Relaxed structures: Mg2V2O7

In Mg2V2O7, one O atom in 21 (4-fold site) was replaced by F or P. All runs used one cell of 33 atoms, in which the atoms and the lattice relaxed.

F substituting for O (4-fold site) in Mg2V2O7 (C2/m), 1 in 21, spin-polarized, relaxed in HSE06:
33
Lattice="-5.3296 0 -4.8409 -4.2189 -4.3103 4.8638 -4.2189 4.3103 4.8638" pbc="T T T"
V -4.045 0 -3.072
O -5.843 0 -2.536
V -7.395 0 -1.968
F -3.633 0 -1.162
O -7.596 -1.388 -1.032
O -7.596 1.388 -1.032
Mg -6.391 -2.679 -0.001
Mg -6.391 2.679 -0.001
O -8.293 -2.845 0.938
O -8.293 2.845 0.938
O -5.132 -1.436 1.046
O -5.132 1.436 1.046
O -9.391 0 1.423
O -3.038 0 1.389
V -5.178 0 1.932
O -6.922 0 2.35
V -8.505 0 2.96
O -4.597 0 3.543
O -10.818 0 3.567
O -5.521 -2.94 3.877
O -8.606 -1.4 3.892
O -8.606 1.4 3.892
O -5.521 2.94 3.877
Mg -4.206 -1.589 4.829
Mg -4.206 1.589 4.829
Mg -7.415 -2.691 4.956
Mg -7.415 2.691 4.956
O -6.145 -1.414 5.89
O -6.145 1.414 5.89
O -10.431 0 6.348
V -6.113 0 6.788
O -7.856 0 7.305
V -9.462 0 7.813

F substituting for O (4-fold site) in Mg2V2O7 (C2/m), 1 in 21, spin-polarized, relaxed in PBEsol:
33
Lattice="-5.2995 0 -4.8834 -4.1634 -4.3336 4.8716 -4.1634 4.3336 4.8716" pbc="T T T"
V -4.082 0 -3.094
O -5.794 0 -2.541
V -7.394 0 -1.964
F -3.59 0 -1.21
O -7.536 -1.421 -1.039
O -7.536 1.421 -1.039
Mg -6.312 -2.71 -0.032
Mg -6.312 2.71 -0.032
O -8.254 -2.895 0.89
O -8.254 2.895 0.89
O -5.084 -1.455 1.023
O -5.084 1.455 1.023
O -9.27 0 1.378
O -2.998 0 1.365
V -5.106 0 1.911
O -6.829 0 2.38
V -8.447 0 2.96
O -10.66 0 3.548
O -4.471 0 3.533
O -5.466 -2.939 3.875
O -8.515 -1.429 3.886
O -8.515 1.429 3.886
O -5.466 2.939 3.875
Mg -4.171 -1.59 4.827
Mg -4.171 1.59 4.827
Mg -7.317 -2.704 4.953
Mg -7.317 2.704 4.953
O -6.044 -1.438 5.888
O -6.044 1.438 5.888
O -10.351 0 6.351
V -6.024 0 6.791
O -7.749 0 7.302
V -9.371 0 7.819

F substituting for O (4-fold site) in Mg2V2O7 (C2/m), 1 in 21, spin-polarized, relaxed in r2SCAN:
33
Lattice="-5.3279 0 -4.8605 -4.2042 -4.3096 4.8688 -4.2042 4.3096 4.8688" pbc="T T T"
V -4.064 0 -3.075
O -5.833 0 -2.543
V -7.407 0 -1.972
F -3.622 0 -1.168
O -7.594 -1.41 -1.039
O -7.594 1.41 -1.039
Mg -6.37 -2.68 -0.012
Mg -6.37 2.68 -0.012
O -8.283 -2.842 0.931
O -8.283 2.842 0.931
O -5.115 -1.453 1.041
O -5.115 1.453 1.041
O -9.361 0 1.396
O -3.028 0 1.375
V -5.156 0 1.929
O -6.898 0 2.353
V -8.5 0 2.954
O -10.772 0 3.564
O -4.559 0 3.55
O -5.518 -2.925 3.874
O -8.591 -1.419 3.886
O -8.591 1.419 3.886
O -5.518 2.925 3.874
Mg -4.199 -1.591 4.832
Mg -4.199 1.591 4.832
Mg -7.392 -2.69 4.953
Mg -7.392 2.69 4.953
O -6.113 -1.429 5.891
O -6.113 1.429 5.891
O -10.407 0 6.336
V -6.091 0 6.796
O -7.824 0 7.313
V -9.448 0 7.812

P substituting for O (4-fold site) in Mg2V2O7 (C2/m), 1 in 21, spin-polarized, relaxed in HSE06:
33
Lattice="-5.3963 0 -4.8829 -4.2923 -4.3776 4.9272 -4.2923 4.3776 4.9272" pbc="T T T"
V -4.604 0 -3.563
O -6.229 0 -3.215
V -7.673 0 -1.929
P -4.072 0 -1.434
O -7.23 -1.355 -1.151
O -7.23 1.355 -1.151
Mg -6.424 -2.779 0.038
Mg -6.424 2.779 0.038
Mg -9.771 -1.527 0.201
Mg -9.771 1.527 0.201
O -8.437 -2.903 0.613
O -8.437 2.903 0.613
O -5.396 -1.393 1.183
O -5.396 1.393 1.183
O -3.263 0 1.391
O -9.15 0 1.587
V -5.161 0 2.034
O -6.712 0 3.022
V -8.42 0 3.169
O -11.068 0 3.601
O -4.175 0 3.676
O -5.659 -2.977 3.925
O -5.659 2.977 3.925
O -8.766 -1.343 4.135
O -8.766 1.343 4.135
Mg -7.459 -2.628 5.058
Mg -7.459 2.628 5.058
O -6.185 -1.39 6.046
O -6.185 1.39 6.046
O -10.557 0 6.389
V -6.442 0 6.997
O -8.108 0 7.392
V -9.794 0 7.932

P substituting for O (4-fold site) in Mg2V2O7 (C2/m), 1 in 21, spin-polarized, relaxed in PBEsol:
33
Lattice="-5.3528 0 -4.921 -4.2437 -4.3826 4.9503 -4.2437 4.3826 4.9503" pbc="T T T"
V -4.485 0 -3.593
O -6.116 0 -3.211
V -7.571 0 -1.958
P -4.008 0 -1.443
O -7.129 -1.368 -1.164
O -7.129 1.368 -1.164
Mg -6.345 -2.775 0.039
Mg -6.345 2.775 0.039
O -8.335 -2.88 0.591
O -8.335 2.88 0.591
O -5.248 -1.431 1.172
O -5.248 1.431 1.172
O -3.178 0 1.393
O -9.162 0 1.543
V -5.103 0 2.049
O -6.687 0 2.904
V -8.413 0 3.135
O -10.916 0 3.627
O -4.145 0 3.681
O -5.619 -2.967 3.97
O -5.619 2.967 3.97
O -8.68 -1.367 4.109
O -8.68 1.367 4.109
Mg -7.449 -2.64 5.148
Mg -4.363 -1.55 5.083
Mg -4.363 1.55 5.083
Mg -7.449 2.64 5.148
O -6.147 -1.409 6.082
O -6.147 1.409 6.082
O -10.503 0 6.418
V -6.347 0 7.039
O -8.027 0 7.449
V -9.719 0 7.992

P substituting for O (4-fold site) in Mg2V2O7 (C2/m), 1 in 21, spin-polarized, relaxed in r2SCAN:
33
Lattice="-5.3745 0 -4.907 -4.2725 -4.3688 4.9487 -4.2725 4.3688 4.9487" pbc="T T T"
V -4.531 0 -3.586
O -6.173 0 -3.253
V -7.6 0 -1.96
P -4.068 0 -1.437
O -7.158 -1.367 -1.171
O -7.158 1.367 -1.171
Mg -6.383 -2.765 0.048
Mg -6.383 2.765 0.048
Mg -9.764 -1.544 0.181
Mg -9.764 1.544 0.181
O -8.381 -2.872 0.599
O -8.381 2.872 0.599
O -5.303 -1.426 1.194
O -5.303 1.426 1.194
O -3.217 0 1.394
O -9.185 0 1.566
V -5.137 0 2.064
O -6.711 0 2.963
V -8.438 0 3.157
O -10.985 0 3.635
O -4.159 0 3.689
O -5.658 -2.955 3.959
O -5.658 2.955 3.959
O -8.733 -1.357 4.136
O -8.733 1.357 4.136
Mg -7.479 -2.632 5.131
Mg -7.479 2.632 5.131
O -6.18 -1.403 6.079
O -6.18 1.403 6.079
O -10.538 0 6.415
V -6.392 0 7.04
O -8.071 0 7.458
V -9.765 0 7.98
